Relaxed structures: V2Ti2O7

Films of V2Ti2O7 with (010) faces were cut to different thicknesses. Each has the bulk's composition, and bare surfaces. Indices refer to the conventional cell of the ordered crystal (C2/m). The in-plane lattice was held at the bulk's, and all atoms relaxed.

The (010) surface of V2Ti2O7 (C2/m), 4.3 Å film, spin-polarized, relaxed in r2SCAN:
11
Lattice="5.0914 -0.0019 0 -0.954 6.1428 0 0 0 16.1397" pbc="T T F"
O 3.96 1.475 6.516
O 0.178 4.666 6.516
V 0 0 6.669
O 1.279 0.521 8.07
Ti 2.996 1.528 8.07
O 2.069 3.07 8.07
Ti 1.142 4.613 8.07
O 2.859 5.62 8.07
V 0 0 9.471
O 3.96 1.475 9.623
O 0.178 4.666 9.623

The (010) surface of V2Ti2O7 (C2/m), 4.3 Å film, spin-polarized, relaxed in PBEsol:
11
Lattice="5.0737 0.0003 0 -0.9481 6.0296 0 0 0 16.1397" pbc="T T F"
O 3.964 1.445 6.484
O 0.162 4.585 6.484
V 0 0 6.705
O 1.265 0.521 8.07
Ti 3.012 1.492 8.07
O 2.063 3.015 8.07
Ti 1.114 4.538 8.07
O 2.86 5.509 8.07
V 0 0 9.435
O 3.964 1.445 9.656
O 0.162 4.585 9.656

The (010) surface of V2Ti2O7 (C2/m), 8.6 Å film, spin-polarized, relaxed in r2SCAN:
22
Lattice="5.0914 -0.0019 0 -0.954 6.1428 0 0 0 20.4211" pbc="T T F"
O 3.939 1.321 6.366
O 0.199 4.82 6.366
V 0 0 6.82
O 2.069 3.07 7.567
Ti 2.918 1.531 7.881
Ti 1.219 4.609 7.881
O 1.274 0.52 8.134
O 2.864 5.621 8.134
O 3.913 1.744 9.394
O 0.224 4.397 9.394
V 0 0 9.746
V -0.477 3.071 10.675
O 0.701 1.326 11.027
O 3.436 4.815 11.027
O 3.341 2.55 12.288
O 0.797 3.591 12.288
Ti 1.696 1.538 12.54
Ti 2.441 4.603 12.54
O 2.546 -0.001 12.854
V -0.477 3.071 13.601
O 0.676 1.748 14.055
O 3.462 4.393 14.055

The (010) surface of V2Ti2O7 (C2/m), 8.6 Å film, spin-polarized, relaxed in PBEsol:
22
Lattice="5.0737 0.0003 0 -0.9481 6.0296 0 0 0 20.4211" pbc="T T F"
O 3.901 1.237 6.335
O 0.224 4.793 6.335
V 0 0 6.874
O 2.063 3.015 7.543
Ti 2.918 1.488 7.89
Ti 1.207 4.542 7.89
O 1.257 0.517 8.189
O 2.869 5.513 8.189
O 3.905 1.725 9.43
O 0.221 4.305 9.43
V 0 0 9.74
V -0.474 3.015 10.681
O 0.695 1.29 10.991
O 3.431 4.74 10.991
O 3.343 2.499 12.233
O 0.783 3.531 12.233
Ti 1.681 1.527 12.531
Ti 2.444 4.502 12.531
O 2.537 0 12.878
V -0.474 3.015 13.547
O 0.698 1.778 14.086
O 3.427 4.252 14.086

The (010) surface of V2Ti2O7 (C2/m), 12.8 Å film, spin-polarized, relaxed in r2SCAN:
33
Lattice="5.0914 -0.0019 0 -0.954 6.1428 0 0 0 24.7025" pbc="T T F"
O 3.98 1.328 6.365
O 0.158 4.813 6.365
V 0 0 6.821
O 2.069 3.07 7.466
Ti 2.912 1.55 7.877
Ti 1.226 4.591 7.877
O 1.264 0.522 8.115
O 2.873 5.619 8.115
O 3.81 1.795 9.415
O 0.327 4.346 9.415
V 0 0 9.717
V -0.477 3.071 10.736
O 0.732 1.42 10.834
O 3.405 4.721 10.834
O 2.546 -0.001 12.351
Ti 1.752 1.593 12.351
O 3.354 2.62 12.351
O 0.784 3.521 12.351
Ti 2.385 4.548 12.351
O 0.732 1.42 13.869
O 3.405 4.721 13.869
V -0.477 3.071 13.966
V 0 0 14.986
O 3.81 1.795 15.287
O 0.327 4.346 15.287
O 1.264 0.522 16.588
O 2.873 5.619 16.588
Ti 2.912 1.55 16.826
Ti 1.226 4.591 16.826
O 2.069 3.07 17.236
V 0 0 17.882
O 3.98 1.328 18.337
O 0.158 4.813 18.337

The (010) surface of V2Ti2O7 (C2/m), 12.8 Å film, spin-polarized, relaxed in PBEsol:
33
Lattice="5.0737 0.0003 0 -0.9481 6.0296 0 0 0 24.7025" pbc="T T F"
O 3.931 1.273 6.335
O 0.195 4.757 6.335
V 0 0 6.841
O 2.063 3.015 7.521
Ti 2.925 1.498 7.89
Ti 1.201 4.532 7.89
O 1.259 0.513 8.148
O 2.866 5.517 8.148
O 3.851 1.738 9.456
O 0.274 4.292 9.456
V 0 0 9.679
V -0.474 3.015 10.745
O 0.718 1.37 10.825
O 3.408 4.66 10.825
O 2.537 0 12.351
Ti 1.72 1.571 12.351
O 3.364 2.568 12.351
O 0.762 3.462 12.351
Ti 2.406 4.459 12.351
O 0.718 1.37 13.878
O 3.408 4.66 13.878
V -0.474 3.015 13.957
V 0 0 15.024
O 3.851 1.738 15.247
O 0.274 4.292 15.247
O 1.259 0.513 16.555
O 2.866 5.517 16.555
Ti 2.925 1.498 16.813
Ti 1.201 4.532 16.813
O 2.063 3.015 17.181
V 0 0 17.861
O 3.931 1.273 18.367
O 0.195 4.757 18.367
